Ca2VAsO7 (Cm)

This crystal was built from Ca2VPO7 (Cm) by replacing P by As.

How was it computed?
The geometry is from HSE06 (our DFT code, 420 eV cutoff) under symmetry constraints. Single-point runs followed with G0W0@HSE06 (VASP). Values from r2SCAN (our DFT code) follow a separate relaxation.

Computing times, on virtual CPUs of a shared AMD EPYC server
Method | k-points | One run
HSE06 (our DFT code) | 3×3×3 | 68 s on 1 CPU
r2SCAN (our DFT code) | 5×5×6 | 1.8 min on 1 CPU
r2SCAN (our DFT code, second run) | 5×5×6 | 60 s on 1 CPU
TM (VASP) | 5×5×6 | not given
G0W0@HSE06 (VASP) | 2×2×3 | not given
evGW@r2SCAN (VASP) | 2×2×3 | not given
G0W0+BSE (VASP) | 4×4×4 | not given
One run is the wall time to compute the 11-atom cell from scratch, at fixed geometry with those k-points, plus any analysis of its bands, orbitals and charges, which differs between methods. Semilocal runs correct the energies, forces and stresses of HSE06 (our DFT code) for a coarse k-mesh, and a single run's time leaves them out. The time of a method with +BSE in its name includes its semilocal bands and screening, but not the run whose gap it borrows.

The G0W0@HSE06 k-mesh misses a band edge, which was reached by a step of 0.08 eV along the r2SCAN bands. The HSE06 k-mesh is coarse, which can put its gap about 0.05 eV off.

Where are the atoms?
data_Ca2VAsO7
_symmetry_space_group_name_H-M 'Cm'
_symmetry_Int_Tables_number 8
_cell_length_a 7.163
_cell_length_b 9.323
_cell_length_c 4.937
_cell_angle_alpha 90
_cell_angle_beta 102.21
_cell_angle_gamma 90
loop_
_atom_site_label
_atom_site_fract_x
_atom_site_fract_y
_atom_site_fract_z
O1 0.8761 0 0.7105
O2 0.4871 0 0.5102
O3 0.1118 0 0.2916
O4 0.2574 0.1491 0.7805
O5 0.2288 0.3529 0.2253
As1 0.2659 0 0.5958
Ca1 0.4949 0.3074 0.0017
V1 0.7121 0 0.4133

Ca has 6 O at 2.34 to 2.43 Å; V has 4 O at 1.67 to 1.78 Å; As has 4 O at 1.66 to 1.72 Å.

What is known of its stability?
At 0 K, HSE06 finds no imaginary vibration at the zone centre.

What does the calculation predict?
Property | HSE06 | G0W0@HSE06 | r2SCAN
Band gap (eV) | 5.41 | 7.06 | 3.97
Formation energy (eV/atom) | −2.534 | n/a | −2.654
Volume per atom (Å³) | 14.65 | n/a | 14.56
Harmonic-mean hole mass (m_e) | n/a | n/a | 2.82

In HSE06 the gap is indirect. evGW@r2SCAN tends to overestimate gaps. The self-consistent evGW@r2SCAN in the program VASP gives a band gap of 8.16 eV. Excitons were added by the Bethe-Salpeter equation (G0W0+BSE, in VASP), on PBEsol bands moved rigidly to the gap of G0W0@HSE06. In tests, such excitons' binding energies lay up to 35% above those of published calculations. The ions are held still. In a polar crystal their screening weakens the real binding, at times severalfold if it is well under 1 eV. The equation's k-mesh and limited bands can put its refractive index 5% off, or 10% near the absorption edge. Too narrow a borrowed gap puts the excitons too low by as much, and an index too high. In G0W0+BSE, the lowest direct exciton's binding energy is 2.60 eV, the lowest bright exciton's energy is 5.17 eV and the mean refractive index at 589 nm is 1.77. The binding energy counts from the smallest direct gap, and that exciton is dark or weak.